Relaxed structures: RuSi

In RuSi, every Si atom was replaced by Sc or Ga. Each began in the structure of RuSi, and the atoms and the lattice relaxed within its symmetry.

RuSi (Pm-3m), relaxed in PBEsol (VASP):
{"group": "Pm-3m", "cell": {"a": 2.911}, "sites": [["Ru", "1a", 0, 0, 0], ["Si", "1b", 0.5, 0.5, 0.5]]}

RuSi (Pm-3m), relaxed in revTPSS (VASP):
{"group": "Pm-3m", "cell": {"a": 2.912}, "sites": [["Ru", "1a", 0, 0, 0], ["Si", "1b", 0.5, 0.5, 0.5]]}

RuSc (Pm-3m), relaxed in PBEsol (VASP):
{"group": "Pm-3m", "cell": {"a": 3.168}, "sites": [["Ru", "1a", 0, 0, 0], ["Sc", "1b", 0.5, 0.5, 0.5]]}

RuGa (Pm-3m), relaxed in PBEsol (VASP):
{"group": "Pm-3m", "cell": {"a": 2.991}, "sites": [["Ga", "1b", 0.5, 0.5, 0.5], ["Ru", "1a", 0, 0, 0]]}

RuGa (Pm-3m), relaxed in revTPSS (VASP):
{"group": "Pm-3m", "cell": {"a": 2.989}, "sites": [["Ga", "1b", 0.5, 0.5, 0.5], ["Ru", "1a", 0, 0, 0]]}

RuGa (Pm-3m), held on the lattice of RuSi, relaxed in PBEsol (VASP):
{"group": "Pm-3m", "cell": {"a": 2.911}, "sites": [["Ga", "1b", 0.5, 0.5, 0.5], ["Ru", "1a", 0, 0, 0]]}

RuGa (Pm-3m), held on the lattice of RuSi, relaxed in PBE (Quantum ESPRESSO):
{"group": "Pm-3m", "cell": {"a": 2.935}, "sites": [["Ga", "1b", 0.5, 0.5, 0.5], ["Ru", "1a", 0, 0, 0]]}
